Relaxed structures: TaNb2VN4

In TaNb2VN4, one Ta atom in 4 was replaced by Ti, Hf or Pb. All runs used one cell of 32 atoms, in which the atoms and the lattice relaxed.

Ti substituting for Ta in TaNb2VN4 (Pmm2), 1 in 4, relaxed in r2SCAN (VASP):
{"group": "Fmm2", "cell": {"a": 11.245, "b": 11.624, "c": 10.034}, "sites": [["N", "8d", 0.1205, 0, 0.4152], ["N", "8d", 0.1207, 0, 0.9148], ["N", "16e", 0.1204, 0.2496, 0.4151], ["N", "16e", 0.1218, 0.1249, 0.6682], ["N", "16e", 0.122, 0.1248, 0.1677], ["Nb", "8b", 0.25, 0.25, 0.0839], ["Nb", "8d", 0.2475, 0, 0.5835], ["Nb", "16e", 0.25, 0.1248, 0.8332], ["Ta", "4a", 0, 0, 0.0819], ["Ta", "8c", 0, 0.2487, 0.5826], ["Ti", "4a", 0, 0, 0.5818], ["V", "8c", 0, 0.124, 0.3354], ["V", "8c", 0, 0.1251, 0.8345]]}

Ti substituting for Ta in TaNb2VN4 (Pmm2), 1 in 4, relaxed in PBEsol (VASP):
{"group": "Fmm2", "cell": {"a": 11.172, "b": 11.555, "c": 9.962}, "sites": [["N", "8d", 0.1202, 0, 0.4149], ["N", "8d", 0.1207, 0, 0.9142], ["N", "16e", 0.1204, 0.2496, 0.4144], ["N", "16e", 0.1218, 0.1246, 0.6686], ["N", "16e", 0.1222, 0.1249, 0.1682], ["Nb", "8b", 0.25, 0.25, 0.084], ["Nb", "8d", 0.2475, 0, 0.5836], ["Nb", "16e", 0.25, 0.1248, 0.3333], ["Ta", "4a", 0, 0, 0.0821], ["Ta", "8c", 0, 0.2486, 0.5828], ["Ti", "4a", 0, 0, 0.5823], ["V", "8c", 0, 0.124, 0.3353], ["V", "8c", 0, 0.125, 0.8341]]}

Hf substituting for Ta in TaNb2VN4 (Pmm2), 1 in 4, relaxed in r2SCAN (VASP):
{"group": "Fmm2", "cell": {"a": 11.299, "b": 11.682, "c": 10.065}, "sites": [["Hf", "4a", 0, 0, 0.5824], ["N", "8d", 0.1205, 0, 0.9148], ["N", "8d", 0.1233, 0, 0.4132], ["N", "16e", 0.1206, 0.2498, 0.4152], ["N", "16e", 0.1219, 0.1249, 0.1677], ["N", "16e", 0.124, 0.1267, 0.6687], ["Nb", "8b", 0.25, 0.25, 0.0841], ["Nb", "8d", 0.2498, 0, 0.0835], ["Nb", "16e", 0.25, 0.1249, 0.8332], ["Ta", "4a", 0, 0, 0.082], ["Ta", "8c", 0, 0.2493, 0.0821], ["V", "8c", 0, 0.1257, 0.3339], ["V", "8c", 0, 0.1261, 0.8364]]}

Hf substituting for Ta in TaNb2VN4 (Pmm2), 1 in 4, relaxed in PBEsol (VASP):
{"group": "Fmm2", "cell": {"a": 11.226, "b": 11.616, "c": 9.993}, "sites": [["Hf", "4a", 0, 0, 0.5827], ["N", "8d", 0.1205, 0, 0.9142], ["N", "8d", 0.123, 0, 0.4125], ["N", "16e", 0.1205, 0.2498, 0.4146], ["N", "16e", 0.1221, 0.125, 0.1682], ["N", "16e", 0.1242, 0.1268, 0.6693], ["Nb", "8b", 0.25, 0.25, 0.0842], ["Nb", "8d", 0.2499, 0, 0.0837], ["Nb", "16e", 0.25, 0.1249, 0.3334], ["Ta", "4a", 0, 0, 0.0822], ["Ta", "8c", 0, 0.2494, 0.0824], ["V", "8c", 0, 0.1255, 0.3337], ["V", "8c", 0, 0.126, 0.836]]}

Pb substituting for Ta in TaNb2VN4 (Pmm2), 1 in 4, relaxed in r2SCAN (VASP):
{"group": "Fmm2", "cell": {"a": 11.407, "b": 11.723, "c": 10.14}, "sites": [["N", "8d", 0.1195, 0, 0.9147], ["N", "8d", 0.1341, 0, 0.403], ["N", "16e", 0.1189, 0.2493, 0.4165], ["N", "16e", 0.1207, 0.1252, 0.1668], ["N", "16e", 0.1322, 0.1342, 0.6738], ["Nb", "8b", 0.25, 0.25, 0.0844], ["Nb", "8d", 0.2478, 0, 0.0832], ["Nb", "16e", 0.2497, 0.1253, 0.8331], ["Pb", "4a", 0, 0, 0.5791], ["Ta", "4a", 0, 0, 0.0818], ["Ta", "8c", 0, 0.2495, 0.0831], ["V", "8c", 0, 0.1265, 0.3329], ["V", "8c", 0, 0.1277, 0.8378]]}

Pb substituting for Ta in TaNb2VN4 (Pmm2), 1 in 4, relaxed in PBEsol (VASP):
{"group": "Fmm2", "cell": {"a": 11.33, "b": 11.649, "c": 10.075}, "sites": [["N", "8d", 0.1198, 0, 0.9145], ["N", "8d", 0.1331, 0, 0.4022], ["N", "16e", 0.1191, 0.2494, 0.4159], ["N", "16e", 0.1211, 0.1251, 0.1674], ["N", "16e", 0.1321, 0.1343, 0.6744], ["Nb", "8b", 0.25, 0.25, 0.0844], ["Nb", "8d", 0.2482, 0, 0.0834], ["Nb", "16e", 0.2499, 0.1255, 0.8332], ["Pb", "4a", 0, 0, 0.5796], ["Ta", "4a", 0, 0, 0.082], ["Ta", "8c", 0, 0.2496, 0.0832], ["V", "8c", 0, 0.1262, 0.3327], ["V", "8c", 0, 0.1273, 0.8371]]}
